Relaxed structures: ThRu2B2

One point defect at a time was put into ThRu2B2: B vacancy; Th vacancy; B interstitial. The perfect cell has 30 atoms. Its lattice was held, and the atoms relaxed.

ThRu2B2 (Fddd), relaxed in r2SCAN:
{"group": "Fddd", "origin": 2, "cell": {"a": 6.525, "b": 9.021, "c": 10.096}, "sites": [["B", "16f", 0.125, 0.3071, 0.625], ["Ru", "16g", 0.125, 0.125, 0.4879], ["Th", "8a", 0.125, 0.125, 0.125]]}

ThRu2B2 (Fddd), relaxed in PBEsol:
{"group": "Fddd", "origin": 2, "cell": {"a": 6.468, "b": 8.965, "c": 10.035}, "sites": [["B", "16f", 0.125, 0.3078, 0.625], ["Ru", "16g", 0.125, 0.125, 0.4885], ["Th", "8a", 0.125, 0.125, 0.125]]}

A neutral B vacancy in ThRu2B2 (Fddd), 30-atom cell, relaxed in r2SCAN:
29
Lattice="0 -4.5105 -5.0482 0 -4.5105 5.0482 -9.7882 4.5105 0" pbc="T T T"
B -8.169 -0.654 -2.64
B -1.631 -3.859 -2.524
Th -4.912 -2.298 -2.463
Ru -6.572 -4.579 -1.381
Ru -9.766 0.021 -1.44
Ru -3.271 0.059 -1.333
Ru -8.14 -2.256 -1.238
Ru -1.641 -2.221 -1.128
B -9.746 1.676 -0.054
Th -9.737 -4.48 -0.041
Th -3.314 -4.48 0.041
B -6.525 -2.96 0
B -9.756 -1.608 -0.03
B -3.295 -1.608 0.03
Th -6.525 -0.086 0
B -3.305 -7.345 0.054
Ru -7.972 2.229 0.908
Ru -1.622 -6.732 1.128
Ru -4.911 -2.256 1.238
Ru -9.78 0.059 1.333
Ru -6.479 -4.579 1.381
Ru -3.285 0.021 1.44
B -8.082 0.618 2.41
B -1.631 -5.088 2.524
Th -8.139 -2.298 2.463
Th -1.631 -2.221 2.524
B -4.969 -3.893 2.639
B -4.882 -0.654 2.64
Ru -5.079 -2.282 4.14

A neutral B vacancy in ThRu2B2 (Fddd), 30-atom cell, relaxed in PBEsol:
29
Lattice="0 -4.4825 -5.0173 0 -4.4825 5.0173 -9.7021 4.4825 0" pbc="T T T"
B -8.1 -0.654 -2.647
B -1.617 -3.834 -2.509
Th -4.862 -2.286 -2.436
Ru -6.535 -4.568 -1.361
Ru -9.672 0.026 -1.434
Ru -3.24 0.067 -1.313
Ru -8.064 -2.246 -1.25
Ru -1.63 -2.202 -1.123
B -9.653 1.681 -0.059
Th -9.652 -4.448 -0.04
Th -3.285 -4.448 0.04
B -6.468 -2.944 0
B -9.659 -1.599 -0.034
B -3.277 -1.599 0.034
Th -6.468 -0.108 0
B -3.283 -7.284 0.059
Ru -7.876 2.213 0.883
Ru -1.605 -6.685 1.123
Ru -4.872 -2.246 1.25
Ru -9.697 0.067 1.313
Ru -6.402 -4.568 1.361
Ru -3.264 0.026 1.434
Th -8.074 -2.286 2.436
B -8.001 0.609 2.377
B -1.617 -5.044 2.509
Th -1.617 -2.202 2.509
B -4.935 -3.874 2.64
B -4.837 -0.654 2.647
Ru -5.06 -2.269 4.134

A neutral Th vacancy in ThRu2B2 (Fddd), 30-atom cell, relaxed in r2SCAN:
{"group": "F222", "cell": {"a": 9.021, "b": 10.096, "c": 19.576}, "sites": [["B", "8e", 0.1844, 0, 0.5], ["B", "8j", 0.0648, 0.25, 0.75], ["B", "16k", 0.0682, 0.2493, 0.4165], ["B", "16k", 0.1759, 0.0081, 0.8369], ["Ru", "8f", 0, 0.1371, 0.5], ["Ru", "8i", 0.25, 0.1156, 0.75], ["Ru", "16k", 0.0032, 0.1391, 0.1674], ["Ru", "16k", 0.2483, 0.1123, 0.4165], ["Th", "4a", 0, 0, 0], ["Th", "8g", 0, 0, 0.3271], ["Th", "8h", 0.25, 0.25, 0.5833]]}

A neutral Th vacancy in ThRu2B2 (Fddd), 30-atom cell, relaxed in PBEsol:
{"group": "F222", "cell": {"a": 8.965, "b": 10.035, "c": 19.404}, "sites": [["B", "8e", 0.1858, 0, 0.5], ["B", "8j", 0.0652, 0.25, 0.25], ["B", "16k", 0.073, 0.2414, 0.5871], ["B", "16k", 0.1826, 0, 0.1666], ["Ru", "8f", 0, 0.1342, 0.5], ["Ru", "8i", 0.25, 0.1132, 0.25], ["Ru", "16k", 0.0021, 0.1371, 0.1665], ["Ru", "16k", 0.2458, 0.1118, 0.9175], ["Th", "4d", 0.25, 0.25, 0.75], ["Th", "8g", 0, 0, 0.3332], ["Th", "8h", 0.25, 0.25, 0.0783]]}

A neutral B interstitial in ThRu2B2 (Fddd), 30-atom cell, relaxed in r2SCAN:
31
Lattice="0 -4.5105 -5.0482 0 -4.5105 5.0482 -9.7882 4.5105 0" pbc="T T T"
B -8.685 -0.376 -3.192
B -1.644 -3.899 -2.491
Th -4.944 -2.231 -2.443
B -7.568 -0.738 -2.021
Ru -6.528 -4.544 -1.368
Ru -3.287 -0.06 -1.393
Ru -9.712 -0.016 -1.417
Ru -1.611 -2.311 -1.136
Ru -8.163 -2.334 -1.026
B -3.275 -7.434 0.003
B -0.079 -6.155 -0.009
Th -3.28 -4.559 0.005
B -6.489 -2.834 0.002
B -3.234 -1.673 0.015
B -9.716 1.658 -0.025
B -6.472 2.885 0.031
Th -6.388 0.094 0.181
Ru -4.873 -2.268 1.149
Ru -1.676 -6.764 1.156
Ru -8.144 2.266 1.185
Ru -6.57 -4.458 1.377
Ru -0.014 -4.498 1.353
Ru -3.24 -0.036 1.405
B -1.675 -5.138 2.479
B -4.871 -3.9 2.485
Th -8.177 -2.215 2.513
Th -1.611 -2.243 2.473
B -4.864 -0.62 2.562
B -8.193 0.615 2.561
Ru -4.885 -2.284 3.9
Th -0.216 -4.446 4.83

A neutral B interstitial in ThRu2B2 (Fddd), 30-atom cell, relaxed in PBEsol:
31
Lattice="0 -4.4825 -5.0173 0 -4.4825 5.0173 -9.7021 4.4825 0" pbc="T T T"
B -8.608 -0.341 -3.184
B -1.603 -3.885 -2.487
Th -4.898 -2.218 -2.44
B -7.498 -0.74 -2.016
Ru -6.468 -4.52 -1.36
Ru -3.267 -0.063 -1.378
Ru -9.612 -0.02 -1.396
Ru -1.594 -2.301 -1.136
Ru -8.097 -2.332 -1.015
B -3.247 -7.381 0.001
B -0.08 -6.127 -0.005
Th -3.254 -4.523 0.001
B -6.409 -2.805 -0.015
B -3.2 -1.669 0.017
B -9.627 1.657 -0.02
B -6.426 2.858 0.033
Th -6.341 0.088 0.186
Ru -1.663 -6.722 1.153
Ru -4.825 -2.25 1.152
Ru -8.074 2.259 1.202
Ru -0.018 -4.467 1.343
Ru -6.518 -4.421 1.35
Ru -3.202 -0.033 1.391
B -1.67 -5.098 2.461
B -4.846 -3.885 2.476
Th -8.106 -2.201 2.503
Th -1.605 -2.23 2.468
B -4.809 -0.609 2.551
B -8.127 0.601 2.552
Ru -4.849 -2.273 3.874
Th -0.226 -4.427 4.79
